Relaxed structures: Ba3ZrTi2O9

A uniaxial stress strained Ba3ZrTi2O9 along [001]. Positive strain is tensile. The atoms and the rest of the lattice relaxed, so that the only stress is the imposed one.

Ba3ZrTi2O9 (Pmm2), unstable to distortion according to a learned potential, relaxed in PBEsol (VASP):
{"group": "Pmm2", "cell": {"a": 4.054, "b": 12.026, "c": 4.127}, "sites": [["Ba", "1c", 0.5, 0, 0.5891], ["Ba", "2h", 0.5, 0.3246, 0.5819], ["O", "1a", 0, 0, 0.0565], ["O", "1b", 0, 0.5, 0.5702], ["O", "1d", 0.5, 0.5, 0.0674], ["O", "2g", 0, 0.1628, 0.5475], ["O", "2g", 0, 0.3233, 0.0607], ["O", "2h", 0.5, 0.1629, 0.0672], ["Ti", "2g", 0, 0.1625, 0.1043], ["Zr", "1b", 0, 0.5, 0.0738]]}

Ba3ZrTi2O9 (Pmm2), -1% uniaxial strain along [001], relaxed in PBEsol (VASP):
{"group": "Pmm2", "cell": {"a": 4.061, "b": 12.056, "c": 4.086}, "sites": [["Ba", "1c", 0.5, 0, 0.5864], ["Ba", "2h", 0.5, 0.3245, 0.5799], ["O", "1a", 0, 0, 0.0583], ["O", "1b", 0, 0.5, 0.5706], ["O", "1d", 0.5, 0.5, 0.0696], ["O", "2g", 0, 0.1628, 0.5508], ["O", "2g", 0, 0.3233, 0.0619], ["O", "2h", 0.5, 0.1629, 0.0675], ["Ti", "2g", 0, 0.1625, 0.1011], ["Zr", "1b", 0, 0.5, 0.0727]]}

Ba3ZrTi2O9 (Pmm2), +1% uniaxial strain along [001], relaxed in PBEsol (VASP):
{"group": "Pmm2", "cell": {"a": 4.046, "b": 11.997, "c": 4.169}, "sites": [["Ba", "1c", 0.5, 0, 0.5922], ["Ba", "2h", 0.5, 0.3248, 0.5841], ["O", "1a", 0, 0, 0.0548], ["O", "1b", 0, 0.5, 0.5695], ["O", "1d", 0.5, 0.5, 0.0637], ["O", "2g", 0, 0.1628, 0.5443], ["O", "2g", 0, 0.3234, 0.0596], ["O", "2h", 0.5, 0.1629, 0.0669], ["Ti", "2g", 0, 0.1624, 0.1072], ["Zr", "1b", 0, 0.5, 0.0754]]}

Ba3ZrTi2O9 (Pmm2), +2% uniaxial strain along [001], relaxed in PBEsol (VASP):
{"group": "Pmm2", "cell": {"a": 4.038, "b": 11.972, "c": 4.21}, "sites": [["Ba", "1c", 0.5, 0, 0.5957], ["Ba", "2h", 0.5, 0.3249, 0.5879], ["O", "1a", 0, 0, 0.0535], ["O", "1b", 0, 0.5, 0.5673], ["O", "1d", 0.5, 0.5, 0.0543], ["O", "2g", 0, 0.1628, 0.5417], ["O", "2g", 0, 0.3234, 0.0586], ["O", "2h", 0.5, 0.1629, 0.0668], ["Ti", "2g", 0, 0.1624, 0.1104], ["Zr", "1b", 0, 0.5, 0.0784]]}

Ba3ZrTi2O9 (Pmm2), +2% uniaxial strain along [001], other dimensions held, relaxed in PBEsol (VASP):
{"group": "Pmm2", "cell": {"a": 4.054, "b": 12.026, "c": 4.21}, "sites": [["Ba", "1c", 0.5, 0, 0.5958], ["Ba", "2h", 0.5, 0.3248, 0.5875], ["O", "1a", 0, 0, 0.054], ["O", "1b", 0, 0.5, 0.5676], ["O", "1d", 0.5, 0.5, 0.057], ["O", "2g", 0, 0.1627, 0.541], ["O", "2g", 0, 0.3234, 0.059], ["O", "2h", 0.5, 0.1629, 0.0665], ["Ti", "2g", 0, 0.1624, 0.1101], ["Zr", "1b", 0, 0.5, 0.0774]]}
